Monoclinic Ta2CrMn2Co from first principles

This crystal was derived from Ta2CrMn3 (R-3m) by replacing 33.3% of the Mn by Co in an ordered pattern.

The geometry is from PBEsol (our DFT code, 420 eV cutoff) under symmetry constraints. Values from the hybrid HSE06 (our DFT code), the machine-learned potential SevenNet-0 and r2SCAN (our DFT code) follow a separate relaxation.

Computing times, on virtual CPUs of a shared AMD EPYC server
Method | k-points | One run
PBEsol (our DFT code) | 9×9×9 | 63 s on 1 CPU
r2SCAN (our DFT code) | 9×9×9 | 58 s on 1 CPU
HSE06 (our DFT code) | 7×7×7 | 62 s on 4 CPUs
RPA@PBEsol (VASP) | n/a | not given
SevenNet-0 | n/a | under 1 s on 1 CPU
PBEsol+DMFT (w2dynamics) | 8×8×8 | not given
One run is the wall time to compute the 6-atom cell from scratch, at fixed geometry with those k-points, plus any analysis of its bands, orbitals and charges, which differs between methods. The RPA's time for a cell covers about twenty starts of its program, on the primitive cell and several k-meshes, which count as one run. DMFT's k-points and times are for primitive cells, which can have fewer atoms, and one run covers its bands and all the iterations of its loop.

The properties listed below are for a state with no moment on Co, Cr or Mn. The formation energy's elemental references include antiferromagnetic fcc Mn. HSE06 tends to make a metal's bands too wide and its moments too large, so a GGA is often nearer to measurement. The density of states is a broadened average over interpolated bands, and can be 20% or more from the value at the Fermi level itself.

The crystal is monoclinic (C2/m). Its primitive cell in fractional coordinates:
a, b, c = 4.66, 4.66, 4.805 Å; α, β, γ = 61.93°, 61.93°, 60.8°
Cr 0 0 0
Co 0 0 0.5
Mn 0.5 0 0
Mn 0 0.5 0
Ta 0.3775 0.3775 0.3657
Ta 0.6225 0.6225 0.6343

Property | PBEsol | HSE06 | SevenNet-0 | r2SCAN
Formation energy (eV/atom) | −0.239 | 0.754 | −0.233 | 0.012
Volume per atom (Å³) | 12.72 | 12.81 | 13.23 | 12.90
Bulk modulus (GPa) | 273 | 266 | 191 | 269
Density of states within 0.4 eV of E_F (states/eV per atom) | 1.26 | 0.65 | n/a | 1.16
Shear modulus (GPa) | 109 | 99 | 39 | 106
Debye temperature from elasticity (K) | 420 | 400 | 256 | 415

It has no band gap in PBEsol. It has none in HSE06 either. Dynamical mean-field theory (PBEsol+DMFT in w2dynamics; U = 7.3 eV and J = 0.88 eV on Co d; U = 4.5 eV and J = 0.7 eV on Cr d; U = 6 eV and J = 0.76 eV on Mn d) describes the paramagnet at 600 K. Such results depend on U and J. The paramagnet is a Fermi liquid. It has a mass enhancement of 1.3 and no large unscreened d moment.

At 0 K, PBEsol finds no imaginary vibration at the zone centre. Its PBEsol energy of mixing from Ta2CrMn3 and Ta2CrCo3 in the R-3m structure is −11 meV/atom. The RPA's numerical error is about 5 meV per atom in a crystal with a clear gap and 15 in one without (40 in a magnetic metal), or at times three times that, so it doesn't resolve smaller differences. Its formation energies count from magnetic elements whose own energies can be 0.1 to 0.2 eV per atom off. Between two structures, the frozen 4f shell of Ta can add up to 5 meV per atom for each 1% by which their volumes differ. In RPA@PBEsol (VASP), at the PBEsol geometry and so with some strain energy, this crystal's formation energy from the elements is −0.169 eV/atom, and its energy of mixing from Ta2CrMn3 and Ta2CrCo3 in the R-3m structure is 11.0 meV/atom.